Relaxed structures: TiMoTe4

In TiMoTe4, one Mo atom in 4 was replaced by Sc, V or Bi. All runs used one cell of 24 atoms, in which the atoms and the lattice relaxed.

Sc substituting for Mo in TiMoTe4 (P-6m2), 1 in 4, relaxed in rev-vdW-DF2 (VASP):
{"group": "P-6m2", "cell": {"a": 7.368, "c": 13.616}, "sites": [["Mo", "3k", 0.5053, 0.0106, 0.5], ["Sc", "1b", 0, 0, 0.5], ["Te", "2g", 0, 0, 0.131], ["Te", "2h", "1/3", "2/3", 0.3748], ["Te", "6n", 0.0004, 0.5002, 0.1311], ["Te", "6n", 0.3432, 0.1716, 0.3655], ["Ti", "1c", "1/3", "2/3", 0], ["Ti", "3j", 0.3333, 0.1666, 0]]}

V substituting for Mo in TiMoTe4 (P-6m2), 1 in 4, relaxed in rev-vdW-DF2 (VASP):
{"group": "P-6m2", "cell": {"a": 7.278, "c": 13.639}, "sites": [["Mo", "3k", 0.0017, 0.5009, 0.5], ["Te", "2g", 0, 0, 0.1319], ["Te", "2h", "1/3", "2/3", 0.3698], ["Te", "6n", 0.329, 0.1645, 0.3722], ["Te", "6n", 0.5001, 0.0002, 0.1322], ["Ti", "1c", "1/3", "2/3", 0], ["Ti", "3j", 0.3335, 0.1667, 0], ["V", "1b", 0, 0, 0.5]]}

Bi substituting for Mo in TiMoTe4 (P-6m2), 1 in 4, relaxed in rev-vdW-DF2 (VASP):
{"group": "P-6m2", "cell": {"a": 7.468, "c": 13.573}, "sites": [["Bi", "1b", 0, 0, 0.5], ["Mo", "3k", 0.5066, 0.0133, 0.5], ["Te", "2g", 0, 0, 0.1307], ["Te", "2h", "1/3", "2/3", 0.3763], ["Te", "6n", 0.0011, 0.5005, 0.1301], ["Te", "6n", 0.3672, 0.1836, 0.3611], ["Ti", "1c", "1/3", "2/3", 0], ["Ti", "3j", 0.333, 0.1665, 0]]}
